Relaxed structures: La4RhGa3

One point defect at a time was put into La4RhGa3: Rh vacancy; La vacancy (next to 5 Ga and 2 Rh). The perfect cell has 32 atoms. Its lattice was held, and the atoms relaxed.

La4RhGa3 (Pmm2), relaxed in r2SCAN:
{"group": "Pmm2", "cell": {"a": 4.302, "b": 4.54, "c": 10.935}, "sites": [["Ga", "1b", 0, 0.5, 0.7767], ["Ga", "1c", 0.5, 0, 0.405], ["Ga", "1d", 0.5, 0.5, 0.917], ["La", "1a", 0, 0, 0.0045], ["La", "1b", 0, 0.5, 0.4766], ["La", "1c", 0.5, 0, 0.7046], ["La", "1d", 0.5, 0.5, 0.2069], ["Rh", "1a", 0, 0, 0.2573]]}

La4RhGa3 (Pmm2), relaxed in PBEsol:
{"group": "Pmm2", "cell": {"a": 4.199, "b": 4.444, "c": 10.893}, "sites": [["Ga", "1b", 0, 0.5, 0.7766], ["Ga", "1c", 0.5, 0, 0.4056], ["Ga", "1d", 0.5, 0.5, 0.917], ["La", "1a", 0, 0, 0.0028], ["La", "1b", 0, 0.5, 0.4818], ["La", "1c", 0.5, 0, 0.7005], ["La", "1d", 0.5, 0.5, 0.2061], ["Rh", "1a", 0, 0, 0.2582]]}

A neutral Rh vacancy in La4RhGa3 (Pmm2), 32-atom cell, relaxed in r2SCAN:
{"group": "Fmm2", "cell": {"a": 9.08, "b": 17.208, "c": 21.87}, "sites": [["Ga", "8b", 0.25, 0.25, 0.3892], ["Ga", "8c", 0, 0.1241, 0.1996], ["Ga", "8c", 0, 0.1253, 0.7063], ["Ga", "8d", 0.2459, 0, 0.8882], ["Ga", "16e", 0.2485, 0.1232, 0.9585], ["La", "4a", 0, 0, 0.0017], ["La", "4a", 0, 0, 0.5017], ["La", "8b", 0.25, 0.25, 0.2389], ["La", "8c", 0, 0.1238, 0.3525], ["La", "8c", 0, 0.1267, 0.852], ["La", "8c", 0, 0.2474, 0.9997], ["La", "8d", 0.2495, 0, 0.2379], ["La", "16e", 0.2315, 0.1313, 0.6033], ["Rh", "4a", 0, 0, 0.6307], ["Rh", "8c", 0, 0.2489, 0.129]]}

A neutral Rh vacancy in La4RhGa3 (Pmm2), 32-atom cell, relaxed in PBEsol:
{"group": "Fmm2", "cell": {"a": 8.888, "b": 16.797, "c": 21.786}, "sites": [["Ga", "8b", 0.25, 0.25, 0.1117], ["Ga", "8c", 0, 0.1208, 0.7991], ["Ga", "8c", 0, 0.126, 0.2956], ["Ga", "8d", 0.2445, 0, 0.1111], ["Ga", "16e", 0.2474, 0.1237, 0.0414], ["La", "4a", 0, 0, 0.4987], ["La", "4a", 0, 0, 0.9959], ["La", "8b", 0.25, 0.25, 0.2601], ["La", "8c", 0, 0.1234, 0.6491], ["La", "8c", 0, 0.1269, 0.1505], ["La", "8c", 0, 0.2483, 0.0002], ["La", "8d", 0.2455, 0, 0.2581], ["La", "16e", 0.2358, 0.1305, 0.3974], ["Rh", "4a", 0, 0, 0.3701], ["Rh", "8c", 0, 0.2462, 0.8705]]}

A neutral La vacancy (next to 5 Ga and 2 Rh) in La4RhGa3 (Pmm2), 32-atom cell, relaxed in r2SCAN:
{"group": "Fmm2", "cell": {"a": 9.08, "b": 17.208, "c": 21.87}, "sites": [["Ga", "4a", 0, 0, 0.1368], ["Ga", "4a", 0, 0, 0.6456], ["Ga", "8c", 0, 0.1257, 0.208], ["Ga", "8c", 0, 0.1294, 0.7091], ["Ga", "8c", 0, 0.2483, 0.137], ["Ga", "16e", 0.2474, 0.1257, 0.9516], ["La", "4a", 0, 0, 0.9847], ["La", "8b", 0.25, 0.25, 0.2549], ["La", "8c", 0, 0.1131, 0.3586], ["La", "8c", 0, 0.1259, 0.8513], ["La", "8c", 0, 0.2495, 0.9887], ["La", "8d", 0.2474, 0, 0.2496], ["La", "16e", 0.2429, 0.1216, 0.6004], ["Rh", "8b", 0.25, 0.25, 0.3784], ["Rh", "8d", 0.2426, 0, 0.8802]]}

A neutral La vacancy (next to 5 Ga and 2 Rh) in La4RhGa3 (Pmm2), 32-atom cell, relaxed in PBEsol:
{"group": "Fmm2", "cell": {"a": 8.888, "b": 16.797, "c": 21.786}, "sites": [["Ga", "4a", 0, 0, 0.3624], ["Ga", "4a", 0, 0, 0.8559], ["Ga", "8c", 0, 0.126, 0.2917], ["Ga", "8c", 0, 0.1286, 0.7909], ["Ga", "8c", 0, 0.2486, 0.3632], ["Ga", "16e", 0.2474, 0.1236, 0.0474], ["La", "4a", 0, 0, 0.5116], ["La", "8b", 0.25, 0.25, 0.2466], ["La", "8c", 0, 0.1152, 0.144], ["La", "8c", 0, 0.1267, 0.6482], ["La", "8c", 0, 0.2468, 0.5092], ["La", "8d", 0.2482, 0, 0.2504], ["La", "16e", 0.2439, 0.1222, 0.9011], ["Rh", "8b", 0.25, 0.25, 0.1199], ["Rh", "8d", 0.2413, 0, 0.6206]]}
